Relaxed structures: C6H6IP

Hydrostatic pressure was applied to C6H6IP. The atoms and the lattice relaxed at each pressure.

C6H6IP (P21/m), relaxed in HSE06+D3 (VASP):
{"group": "P2_1/m", "cell": {"a": 7.167, "b": 7.042, "c": 7.833, "beta": 93.99}, "sites": [["C", "2e", 0.1197, 0.75, 0.3126], ["C", "2e", 0.233, 0.75, 0.6216], ["C", "2e", 0.2759, 0.75, 0.4504], ["C", "2e", 0.366, 0.75, 0.759], ["C", "2e", 0.4436, 0.25, 0.2621], ["C", "2e", 0.4604, 0.75, 0.4069], ["H", "2e", 0.0869, 0.75, 0.6496], ["H", "2e", 0.1738, 0.75, 0.1861], ["H", "2e", 0.3172, 0.75, 0.887], ["H", "2e", 0.486, 0.75, 0.2718], ["H", "4f", 0.0308, 0.6251, 0.3233], ["I", "2e", 0.257, 0.25, 0.0439], ["P", "2e", 0.3427, 0.25, 0.4552]]}

C6H6IP (P21/m), relaxed in r2SCAN+D3(BJ)-ATM (our DFT code):
{"group": "P2_1/m", "cell": {"a": 7.127, "b": 6.861, "c": 7.791, "beta": 94.54}, "sites": [["C", "2e", 0.1154, 0.75, 0.311], ["C", "2e", 0.2336, 0.75, 0.6214], ["C", "2e", 0.2749, 0.75, 0.4489], ["C", "2e", 0.3691, 0.75, 0.7599], ["C", "2e", 0.4398, 0.25, 0.262], ["C", "2e", 0.4599, 0.75, 0.4042], ["H", "2e", 0.0869, 0.75, 0.6494], ["H", "2e", 0.1671, 0.75, 0.1833], ["H", "2e", 0.3216, 0.75, 0.8887], ["H", "2e", 0.4835, 0.75, 0.2682], ["H", "4f", 0.0261, 0.622, 0.3228], ["I", "2e", 0.2489, 0.25, 0.0397], ["P", "2e", 0.339, 0.25, 0.457]]}

C6H6IP (P21/m), at 1 GPa, relaxed in HSE06+D3 (VASP):
{"group": "P2_1/m", "cell": {"a": 7.099, "b": 6.659, "c": 7.388, "beta": 92.82}, "sites": [["C", "2e", 0.1994, 0.75, 0.5926], ["C", "2e", 0.245, 0.75, 0.4126], ["C", "2e", 0.3348, 0.75, 0.7342], ["C", "2e", 0.3379, 0.25, 0.1267], ["C", "2e", 0.4019, 0.25, 0.462], ["C", "2e", 0.4715, 0.25, 0.2898], ["H", "2e", 0.0526, 0.75, 0.6265], ["H", "2e", 0.192, 0.25, 0.1661], ["H", "2e", 0.2502, 0.25, 0.4731], ["H", "2e", 0.2861, 0.75, 0.871], ["H", "4f", 0.3596, 0.1182, 0.0422], ["I", "2e", 0.0269, 0.75, 0.2118], ["P", "2e", 0.4699, 0.75, 0.3354]]}

C6H6IP (P21/m), at 1 GPa, relaxed in rVV10 (our DFT code):
{"group": "P2_1/m", "cell": {"a": 6.975, "b": 6.513, "c": 7.417, "beta": 92.17}, "sites": [["C", "2e", 0.1921, 0.75, 0.5868], ["C", "2e", 0.2428, 0.75, 0.4072], ["C", "2e", 0.3281, 0.75, 0.7302], ["C", "2e", 0.3395, 0.25, 0.1276], ["C", "2e", 0.3971, 0.25, 0.4641], ["C", "2e", 0.4728, 0.25, 0.2924], ["H", "2e", 0.0411, 0.75, 0.6199], ["H", "2e", 0.189, 0.25, 0.1655], ["H", "2e", 0.2414, 0.25, 0.4738], ["H", "2e", 0.2753, 0.75, 0.8669], ["H", "4f", 0.3637, 0.1144, 0.043], ["I", "2e", 0.0199, 0.75, 0.2014], ["P", "2e", 0.4764, 0.75, 0.3296]]}

C6H6IP (P21/m), at 1 GPa, relaxed in r2SCAN+D3(BJ) (our DFT code):
{"group": "P2_1/m", "cell": {"a": 7.041, "b": 6.509, "c": 7.372, "beta": 92.9}, "sites": [["C", "2e", 0.1968, 0.75, 0.5881], ["C", "2e", 0.2428, 0.75, 0.4077], ["C", "2e", 0.3339, 0.75, 0.7302], ["C", "2e", 0.3358, 0.25, 0.1305], ["C", "2e", 0.4002, 0.25, 0.4669], ["C", "2e", 0.4706, 0.25, 0.2943], ["H", "2e", 0.0489, 0.75, 0.6221], ["H", "2e", 0.1888, 0.25, 0.1695], ["H", "2e", 0.2472, 0.25, 0.4776], ["H", "2e", 0.2855, 0.75, 0.8677], ["H", "4f", 0.3582, 0.1153, 0.0458], ["I", "2e", 0.0199, 0.75, 0.2052], ["P", "2e", 0.4704, 0.75, 0.3287]]}

C6H6IP (P21/m), at 1 GPa, relaxed in r2SCAN+D3(BJ)-ATM (our DFT code):
{"group": "P2_1/m", "cell": {"a": 7.06, "b": 6.538, "c": 7.387, "beta": 93.0}, "sites": [["C", "2e", 0.1985, 0.75, 0.5888], ["C", "2e", 0.2443, 0.75, 0.4088], ["C", "2e", 0.3353, 0.25, 0.1296], ["C", "2e", 0.3353, 0.75, 0.7308], ["C", "2e", 0.3996, 0.25, 0.4655], ["C", "2e", 0.4698, 0.25, 0.2934], ["H", "2e", 0.051, 0.75, 0.6225], ["H", "2e", 0.1887, 0.25, 0.1683], ["H", "2e", 0.247, 0.25, 0.476], ["H", "2e", 0.2871, 0.75, 0.8679], ["H", "4f", 0.3577, 0.1159, 0.0452], ["I", "2e", 0.0215, 0.75, 0.2068], ["P", "2e", 0.4712, 0.75, 0.3302]]}

C6H6IP (P21/m), at 2 GPa, relaxed in HSE06+D3 (VASP):
{"group": "P2_1/m", "cell": {"a": 6.938, "b": 6.435, "c": 7.303, "beta": 92.39}, "sites": [["C", "2e", 0.1928, 0.75, 0.5902], ["C", "2e", 0.2413, 0.75, 0.4085], ["C", "2e", 0.3298, 0.75, 0.7336], ["C", "2e", 0.3369, 0.25, 0.1259], ["C", "2e", 0.3991, 0.25, 0.4644], ["C", "2e", 0.4721, 0.25, 0.2906], ["H", "2e", 0.0424, 0.75, 0.6242], ["H", "2e", 0.1875, 0.25, 0.1659], ["H", "2e", 0.2439, 0.25, 0.4754], ["H", "2e", 0.2787, 0.75, 0.8719], ["H", "4f", 0.3598, 0.1137, 0.0404], ["I", "2e", 0.0215, 0.75, 0.2044], ["P", "2e", 0.4721, 0.75, 0.3308]]}

C6H6IP (P21/m), at 2 GPa, relaxed in rVV10 (our DFT code):
{"group": "P2_1/m", "cell": {"a": 6.868, "b": 6.34, "c": 7.344, "beta": 91.75}, "sites": [["C", "2e", 0.1881, 0.75, 0.5875], ["C", "2e", 0.2407, 0.75, 0.4063], ["C", "2e", 0.3251, 0.75, 0.732], ["C", "2e", 0.3383, 0.25, 0.1256], ["C", "2e", 0.3948, 0.25, 0.4648], ["C", "2e", 0.4728, 0.25, 0.2914], ["H", "2e", 0.0346, 0.75, 0.6211], ["H", "2e", 0.1855, 0.25, 0.1647], ["H", "2e", 0.2368, 0.25, 0.4746], ["H", "2e", 0.2707, 0.75, 0.8701], ["H", "4f", 0.3631, 0.1107, 0.0401], ["I", "2e", 0.0171, 0.75, 0.1983], ["P", "2e", 0.4783, 0.75, 0.3275]]}

C6H6IP (P21/m), at 2 GPa, relaxed in r2SCAN+D3(BJ) (our DFT code):
{"group": "P2_1/m", "cell": {"a": 6.91, "b": 6.324, "c": 7.294, "beta": 92.39}, "sites": [["C", "2e", 0.1925, 0.75, 0.5882], ["C", "2e", 0.2411, 0.75, 0.4061], ["C", "2e", 0.3307, 0.75, 0.7317], ["C", "2e", 0.3341, 0.25, 0.1285], ["C", "2e", 0.3967, 0.25, 0.4677], ["C", "2e", 0.4702, 0.25, 0.2934], ["H", "2e", 0.0416, 0.75, 0.6225], ["H", "2e", 0.1843, 0.25, 0.1686], ["H", "2e", 0.2408, 0.25, 0.4783], ["H", "2e", 0.2803, 0.75, 0.8706], ["H", "4f", 0.3574, 0.1114, 0.0429], ["I", "2e", 0.0174, 0.75, 0.201], ["P", "2e", 0.4737, 0.75, 0.3262]]}

C6H6IP (P21/m), at 2 GPa, relaxed in r2SCAN+D3(BJ)-ATM (our DFT code):
{"group": "P2_1/m", "cell": {"a": 6.917, "b": 6.345, "c": 7.314, "beta": 92.45}, "sites": [["C", "2e", 0.1926, 0.75, 0.5878], ["C", "2e", 0.2416, 0.75, 0.4064], ["C", "2e", 0.3304, 0.75, 0.7313], ["C", "2e", 0.3351, 0.25, 0.1282], ["C", "2e", 0.3969, 0.25, 0.4667], ["C", "2e", 0.4706, 0.25, 0.2931], ["H", "2e", 0.0418, 0.75, 0.6216], ["H", "2e", 0.1853, 0.25, 0.1677], ["H", "2e", 0.2412, 0.25, 0.4769], ["H", "2e", 0.2796, 0.75, 0.8696], ["H", "4f", 0.3585, 0.1119, 0.0429], ["I", "2e", 0.018, 0.75, 0.2016], ["P", "2e", 0.474, 0.75, 0.3274]]}
